Relaxed structures: Hf2ZrN2

In Hf2ZrN2, every Zr atom was replaced by Ti, Nb or Ta. Each began in the structure of Hf2ZrN2, and the atoms and the lattice relaxed within its symmetry.

Hf2TiN2 (R3m), relaxed in r2SCAN:
{"group": "R3m", "cell": {"a": 3.138, "c": 23.084}, "sites": [["Hf", "3a", 0, 0, 0.7798], ["Hf", "3a", 0, 0, 0.9982], ["N", "3a", 0, 0, 0.4991], ["N", "3a", 0, 0, 0.6105], ["Ti", "3a", 0, 0, 0.2235]]}

Hf2TiN2 (R3m), relaxed in PBEsol:
{"group": "R3m", "cell": {"a": 3.111, "c": 22.936}, "sites": [["Hf", "3a", 0, 0, 0.7799], ["Hf", "3a", 0, 0, 0.9983], ["N", "3a", 0, 0, 0.4997], ["N", "3a", 0, 0, 0.6099], ["Ti", "3a", 0, 0, 0.2233]]}

Hf2NbN2 (R3m), relaxed in r2SCAN:
{"group": "R3m", "cell": {"a": 3.111, "c": 23.893}, "sites": [["Hf", "3a", 0, 0, 0.2243], ["Hf", "3a", 0, 0, 0.9972], ["N", "3a", 0, 0, 0.3896], ["N", "3a", 0, 0, 0.5003], ["Nb", "3a", 0, 0, 0.7774]]}

Hf2NbN2 (R3m), relaxed in PBEsol:
{"group": "R3m", "cell": {"a": 3.094, "c": 23.691}, "sites": [["Hf", "3a", 0, 0, 0.224], ["Hf", "3a", 0, 0, 0.9976], ["N", "3a", 0, 0, 0.3898], ["N", "3a", 0, 0, 0.5], ["Nb", "3a", 0, 0, 0.7775]]}

Hf2TaN2 (R3m), relaxed in r2SCAN:
{"group": "R3m", "cell": {"a": 3.1, "c": 23.928}, "sites": [["Hf", "3a", 0, 0, 0.2246], ["Hf", "3a", 0, 0, 0.997], ["N", "3a", 0, 0, 0.3903], ["N", "3a", 0, 0, 0.4996], ["Ta", "3a", 0, 0, 0.7774]]}

Hf2TaN2 (R3m), relaxed in PBEsol:
{"group": "R3m", "cell": {"a": 3.086, "c": 23.742}, "sites": [["Hf", "3a", 0, 0, 0.0026], ["Hf", "3a", 0, 0, 0.7757], ["N", "3a", 0, 0, 0.5005], ["N", "3a", 0, 0, 0.6097], ["Ta", "3a", 0, 0, 0.2225]]}

Hf2TiN2 (R3m), held on the lattice of Hf2ZrN2, relaxed in r2SCAN:
{"group": "R3m", "cell": {"a": 3.215, "c": 23.742}, "sites": [["Hf", "3a", 0, 0, 0.7812], ["Hf", "3a", 0, 0, 0.9967], ["N", "3a", 0, 0, 0.4982], ["N", "3a", 0, 0, 0.6112], ["Ti", "3a", 0, 0, 0.2238]]}

Hf2TiN2 (R3m), held on the lattice of Hf2ZrN2, relaxed in PBEsol:
{"group": "R3m", "cell": {"a": 3.187, "c": 23.608}, "sites": [["Hf", "3a", 0, 0, 0.7815], ["Hf", "3a", 0, 0, 0.9966], ["N", "3a", 0, 0, 0.4991], ["N", "3a", 0, 0, 0.6104], ["Ti", "3a", 0, 0, 0.2235]]}
